Relaxed structures: HfSnO4

In HfSnO4, every Sn atom was replaced by Si, V, Ge or Zr. Each began in the structure of HfSnO4, and the atoms and the lattice relaxed within its symmetry.

HfSnO4 (P4/mmm), unstable to distortion according to a learned potential, relaxed in WC (Quantum ESPRESSO):
{"group": "P4/mmm", "cell": {"a": 3.588, "c": 5.073}, "sites": [["Hf", "1a", 0, 0, 0], ["O", "4i", 0, 0.5, 0.2481], ["Sn", "1d", 0.5, 0.5, 0.5]]}

HfSiO4 (P4/mmm), unstable to distortion according to a learned potential, relaxed in r2SCAN (VASP):
{"group": "P4/mmm", "cell": {"a": 3.395, "c": 4.856}, "sites": [["Hf", "1a", 0, 0, 0], ["O", "4i", 0, 0.5, 0.2677], ["Si", "1d", 0.5, 0.5, 0.5]]}

HfSiO4 (P4/mmm), unstable to distortion according to a learned potential, relaxed in PBEsol (VASP):
{"group": "P4/mmm", "cell": {"a": 3.396, "c": 4.856}, "sites": [["Hf", "1a", 0, 0, 0], ["O", "4i", 0, 0.5, 0.2673], ["Si", "1d", 0.5, 0.5, 0.5]]}

HfGeO4 (P4/mmm), unstable to distortion according to a learned potential, relaxed in r2SCAN (VASP):
{"group": "P4/mmm", "cell": {"a": 3.475, "c": 4.925}, "sites": [["Ge", "1d", 0.5, 0.5, 0.5], ["Hf", "1a", 0, 0, 0], ["O", "4i", 0, 0.5, 0.2597]]}

HfGeO4 (P4/mmm), unstable to distortion according to a learned potential, relaxed in PBEsol (VASP):
{"group": "P4/mmm", "cell": {"a": 3.48, "c": 4.927}, "sites": [["Ge", "1d", 0.5, 0.5, 0.5], ["Hf", "1a", 0, 0, 0], ["O", "4i", 0, 0.5, 0.2587]]}

HfGeO4 (P4/mmm), unstable to distortion according to a learned potential, relaxed in WC (Quantum ESPRESSO):
{"group": "P4/mmm", "cell": {"a": 3.487, "c": 4.936}, "sites": [["Ge", "1d", 0.5, 0.5, 0.5], ["Hf", "1a", 0, 0, 0], ["O", "4i", 0, 0.5, 0.2591]]}

HfGeO4 (P4/mmm), held on the lattice of HfSnO4, relaxed in r2SCAN (VASP):
{"group": "P4/mmm", "cell": {"a": 3.578, "c": 5.06}, "sites": [["Ge", "1d", 0.5, 0.5, 0.5], ["Hf", "1a", 0, 0, 0], ["O", "4i", 0, 0.5, 0.2569]]}

HfGeO4 (P4/mmm), held on the lattice of HfSnO4, relaxed in PBEsol (VASP):
{"group": "P4/mmm", "cell": {"a": 3.578, "c": 5.059}, "sites": [["Ge", "1d", 0.5, 0.5, 0.5], ["Hf", "1a", 0, 0, 0], ["O", "4i", 0, 0.5, 0.2557]]}
